Relaxed structures: Ag5CuSn2

Biaxial strain was applied to Ag5CuSn2 in the (010) plane. Positive strain is tensile. Indices refer to the conventional cell of the ordered crystal (Pmm2). The atoms and the rest of the lattice relaxed, so that the only stress is the imposed one.

Ag5CuSn2 (Pmm2), relaxed in vdW-DF-cx (SIESTA):
{"group": "Pmm2", "cell": {"a": 4.72, "b": 5.845, "c": 5.154}, "sites": [["Ag", "1b", 0, 0.5, 0.3163], ["Ag", "2g", 0, 0.2456, 0.8369], ["Ag", "2h", 0.5, 0.2437, 0.1571], ["Cu", "1c", 0.5, 0, 0.6813], ["Sn", "1a", 0, 0, 0.352], ["Sn", "1d", 0.5, 0.5, 0.6623]]}

Ag5CuSn2 (Pmm2), -1% biaxial strain in the (010) plane, relaxed in PBE (VASP):
{"group": "Pmm2", "cell": {"a": 4.768, "b": 6.017, "c": 5.163}, "sites": [["Ag", "1b", 0, 0.5, 0.3214], ["Ag", "2g", 0, 0.2443, 0.835], ["Ag", "2h", 0.5, 0.2424, 0.1607], ["Cu", "1c", 0.5, 0, 0.6693], ["Sn", "1a", 0, 0, 0.3483], ["Sn", "1d", 0.5, 0.5, 0.6695]]}

Ag5CuSn2 (Pmm2), -1% biaxial strain in the (010) plane, relaxed in vdW-DF-cx (SIESTA):
{"group": "Pmm2", "cell": {"a": 4.672, "b": 5.909, "c": 5.102}, "sites": [["Ag", "1b", 0, 0.5, 0.3163], ["Ag", "2g", 0, 0.2443, 0.8354], ["Ag", "2h", 0.5, 0.2427, 0.1593], ["Cu", "1c", 0.5, 0, 0.6784], ["Sn", "1a", 0, 0, 0.3499], ["Sn", "1d", 0.5, 0.5, 0.6661]]}

Ag5CuSn2 (Pmm2), -2% biaxial strain in the (010) plane, relaxed in PBE (VASP):
{"group": "Pmm2", "cell": {"a": 4.72, "b": 6.109, "c": 5.111}, "sites": [["Ag", "1b", 0, 0.5, 0.3203], ["Ag", "2g", 0, 0.2427, 0.8331], ["Ag", "2h", 0.5, 0.2413, 0.1629], ["Cu", "1c", 0.5, 0, 0.6681], ["Sn", "1a", 0, 0, 0.3465], ["Sn", "1d", 0.5, 0.5, 0.6732]]}

Ag5CuSn2 (Pmm2), -2% biaxial strain in the (010) plane, relaxed in vdW-DF-cx (SIESTA):
{"group": "Pmm2", "cell": {"a": 4.625, "b": 5.999, "c": 5.05}, "sites": [["Ag", "1b", 0, 0.5, 0.3148], ["Ag", "2g", 0, 0.2429, 0.833], ["Ag", "2h", 0.5, 0.2419, 0.1617], ["Cu", "1c", 0.5, 0, 0.6784], ["Sn", "1a", 0, 0, 0.3477], ["Sn", "1d", 0.5, 0.5, 0.6697]]}

Ag5CuSn2 (Pmm2), -3% biaxial strain in the (010) plane, relaxed in PBE (VASP):
{"group": "Pmm2", "cell": {"a": 4.672, "b": 6.23, "c": 5.058}, "sites": [["Ag", "1b", 0, 0.5, 0.3182], ["Ag", "2g", 0, 0.2406, 0.8304], ["Ag", "2h", 0.5, 0.2403, 0.1656], ["Cu", "1c", 0.5, 0, 0.6683], ["Sn", "1a", 0, 0, 0.3437], ["Sn", "1d", 0.5, 0.5, 0.6777]]}

Ag5CuSn2 (Pmm2), -3% biaxial strain in the (010) plane, relaxed in vdW-DF-cx (SIESTA):
{"group": "Pmm2", "cell": {"a": 4.578, "b": 6.103, "c": 4.999}, "sites": [["Ag", "1b", 0, 0.5, 0.3127], ["Ag", "2g", 0, 0.241, 0.83], ["Ag", "2h", 0.5, 0.2407, 0.1649], ["Cu", "1c", 0.5, 0, 0.6788], ["Sn", "1a", 0, 0, 0.3443], ["Sn", "1d", 0.5, 0.5, 0.6743]]}

Ag5CuSn2 (Pmm2), -3% biaxial strain in the (010) plane, other dimensions held, relaxed in PBE (VASP):
{"group": "Pmm2", "cell": {"a": 4.672, "b": 5.948, "c": 5.058}, "sites": [["Ag", "1b", 0, 0.5, 0.3224], ["Ag", "2g", 0, 0.244, 0.8336], ["Ag", "2h", 0.5, 0.2424, 0.1625], ["Cu", "1c", 0.5, 0, 0.6681], ["Sn", "1a", 0, 0, 0.3463], ["Sn", "1d", 0.5, 0.5, 0.6711]]}

Ag5CuSn2 (Pmm2), -3% biaxial strain in the (010) plane, other dimensions held, relaxed in vdW-DF-cx (SIESTA):
{"group": "Pmm2", "cell": {"a": 4.578, "b": 5.845, "c": 4.999}, "sites": [["Ag", "1b", 0, 0.5, 0.3181], ["Ag", "2g", 0, 0.2441, 0.8336], ["Ag", "2h", 0.5, 0.2425, 0.1613], ["Cu", "1c", 0.5, 0, 0.6764], ["Sn", "1a", 0, 0, 0.3475], ["Sn", "1d", 0.5, 0.5, 0.6683]]}
